Relaxed structures: MgPt2Ni

In MgPt2Ni, a fraction x of the Ni atoms was replaced by Co. Every composition used one cell of 12 atoms with 3 of these sites, and the atoms and the lattice relaxed.

MgPt2Ni (C2/m), spin-polarized, relaxed in r2SCAN (our DFT code):
{"group": "C2/m", "cell": {"a": 5.601, "b": 7.113, "c": 2.829, "beta": 90.08}, "sites": [["Mg", "2a", 0, 0, 0], ["Ni", "2b", 0, 0.5, 0], ["Pt", "4f", 0.25, 0.25, 0.5]]}

MgPt2Ni (C2/m), spin-polarized, relaxed in PBEsol (our DFT code):
{"group": "C2/m", "cell": {"a": 5.553, "b": 7.141, "c": 2.796, "beta": 90.06}, "sites": [["Mg", "2a", 0, 0, 0], ["Ni", "2b", 0, 0.5, 0], ["Pt", "4f", 0.25, 0.25, 0.5]]}

MgPt2Ni (C2/m), spin-polarized, relaxed in SOGGA (VASP):
{"group": "C2/m", "cell": {"a": 5.531, "b": 7.131, "c": 2.784, "beta": 90.06}, "sites": [["Mg", "2a", 0, 0, 0], ["Ni", "2b", 0, 0.5, 0], ["Pt", "4f", 0.25, 0.25, 0.5]]}

MgPt2Ni (C2/m), spin-polarized, relaxed in r2SCAN+rVV10 (our DFT code):
{"group": "C2/m", "cell": {"a": 5.582, "b": 7.084, "c": 2.818, "beta": 90.05}, "sites": [["Mg", "2a", 0, 0, 0], ["Ni", "2b", 0, 0.5, 0], ["Pt", "4f", 0.25, 0.25, 0.5]]}

MgPt2Ni (C2/m), spin-polarized, relaxed in HSE06 (our DFT code) (doubtful):
{"group": "C2/m", "cell": {"a": 5.682, "b": 7.08, "c": 2.867, "beta": 90.15}, "sites": [["Mg", "2a", 0, 0, 0], ["Ni", "2b", 0, 0.5, 0], ["Pt", "4f", 0.25, 0.25, 0.5]]}

Mg3Pt6CoNi2 (C2/m), spin-polarized, relaxed in SOGGA (VASP):
{"group": "C2/m", "cell": {"a": 7.847, "b": 7.164, "c": 6.188, "beta": 108.22}, "sites": [["Co", "2c", 0, 0, 0.5], ["Mg", "2d", 0, 0.5, 0.5], ["Mg", "4i", 0.1674, 0, 0.1649], ["Ni", "4i", 0.1727, 0.5, 0.1728], ["Pt", "4f", 0.25, 0.25, 0.5], ["Pt", "8j", 0.0822, 0.2513, 0.8337]]}

Mg3Pt6CoNi2 (C2/m), spin-polarized, relaxed in r2SCAN+rVV10 (our DFT code):
{"group": "C2/m", "cell": {"a": 7.98, "b": 7.041, "c": 6.313, "beta": 108.19}, "sites": [["Co", "2c", 0, 0, 0.5], ["Mg", "2d", 0, 0.5, 0.5], ["Mg", "4i", 0.1696, 0, 0.1626], ["Ni", "4i", 0.1668, 0.5, 0.1667], ["Pt", "4f", 0.25, 0.25, 0.5], ["Pt", "8j", 0.0823, 0.2497, 0.8339]]}

Mg3Pt6CoNi2 (C2/m), spin-polarized, relaxed in HSE06 (our DFT code):
{"group": "C2/m", "cell": {"a": 8.209, "b": 7.101, "c": 6.308, "beta": 108.66}, "sites": [["Co", "2c", 0, 0, 0.5], ["Mg", "2d", 0, 0.5, 0.5], ["Mg", "4i", 0.1696, 0, 0.163], ["Ni", "4i", 0.1668, 0.5, 0.1677], ["Pt", "4f", 0.25, 0.25, 0.5], ["Pt", "8j", 0.0827, 0.2497, 0.8344]]}

Mg3Pt6Co2Ni (C2/m), spin-polarized, relaxed in PBEsol (our DFT code):
{"group": "C2/m", "cell": {"a": 7.867, "b": 7.21, "c": 6.212, "beta": 108.25}, "sites": [["Co", "4i", 0.156, 0, 0.6553], ["Mg", "2a", 0, 0, 0], ["Mg", "4i", 0.1661, 0.5, 0.6689], ["Ni", "2b", 0, 0.5, 0], ["Pt", "4e", 0.25, 0.25, 0], ["Pt", "8j", 0.0849, 0.2526, 0.3324]]}

MgPt2Co (C2/m), spin-polarized, relaxed in r2SCAN (our DFT code):
{"group": "C2/m", "cell": {"a": 5.644, "b": 7.191, "c": 2.83, "beta": 90.07}, "sites": [["Co", "2b", 0, 0.5, 0], ["Mg", "2a", 0, 0, 0], ["Pt", "4f", 0.25, 0.25, 0.5]]}

MgPt2Co (C2/m), spin-polarized, relaxed in PBEsol (our DFT code):
{"group": "C2/m", "cell": {"a": 5.55, "b": 7.258, "c": 2.774, "beta": 90.05}, "sites": [["Co", "2b", 0, 0.5, 0], ["Mg", "2a", 0, 0, 0], ["Pt", "4f", 0.25, 0.25, 0.5]]}

MgPt2Co (C2/m), spin-polarized, relaxed in SOGGA (VASP):
{"group": "C2/m", "cell": {"a": 5.527, "b": 7.244, "c": 2.762, "beta": 90.07}, "sites": [["Co", "2b", 0, 0.5, 0], ["Mg", "2a", 0, 0, 0], ["Pt", "4f", 0.25, 0.25, 0.5]]}

MgPt2Co (C2/m), spin-polarized, relaxed in r2SCAN+rVV10 (our DFT code):
{"group": "C2/m", "cell": {"a": 5.623, "b": 7.164, "c": 2.819, "beta": 90.11}, "sites": [["Co", "2b", 0, 0.5, 0], ["Mg", "2a", 0, 0, 0], ["Pt", "4f", 0.25, 0.25, 0.5]]}

MgPt2Co (C2/m), spin-polarized, relaxed in HSE06 (our DFT code):
{"group": "C2/m", "cell": {"a": 5.78, "b": 7.009, "c": 2.919, "beta": 90.08}, "sites": [["Co", "2b", 0, 0.5, 0], ["Mg", "2a", 0, 0, 0], ["Pt", "4f", 0.25, 0.25, 0.5]]}
